Tetragonal RuVO4 from first principles

This crystal was derived from TiVO4 (P-421m; itself made from VO2 by substitution) by replacing Ti by Ru.

Method
VASP relaxed the cell in PBE, with PBE PAW potentials (O, V_sv, Ru_pv), a 520 eV cutoff, Gaussian smearing of 0.1 eV. A copy was also relaxed with the machine-learned potential SevenNet-l3i5.

Computing times, on virtual CPUs of a shared server
Method | k-points | One run
PBE (VASP) | 7×7×5 | 1.9 min on 1 CPU
r2SCAN (VASP) | 7×7×5 | 2.6 min on 2 CPUs
SevenNet-l3i5 | n/a | 1.3 s on 1 CPU
One run is the wall time to compute the 12-atom cell from scratch, at fixed geometry with those k-points, plus any analysis of its bands, orbitals and charges, which differs between methods.

The density of states is a broadened average over interpolated bands, and can be 20% or more from the value at the Fermi level itself.

Structure
The crystal is tetragonal, P-421m (No. 113), with a = 4.662 Å, c = 5.644 Å. Its sites are O 4e (0.285, 0.215, 0.115), 4e (0.305, 0.195, 0.637); Ru 2c (1/2, 0, 0.367); V 2c (0, 1/2, 0.097).

Stability
At 0 K, SevenNet-l3i5 finds no imaginary vibration in a supercell of 48 atoms.

Properties
Method | Formation energy (eV/atom) | Volume per atom (Å³) | Bulk modulus (GPa) | Density of states within 0.4 eV of E_F (states/eV per atom)
PBE | −1.736 | 10.22 | n/a | 0.46
SevenNet-l3i5 | n/a | 10.63 | 208 | n/a

It has no band gap in PBE, and the states at the Fermi level are mainly Ru d and V d.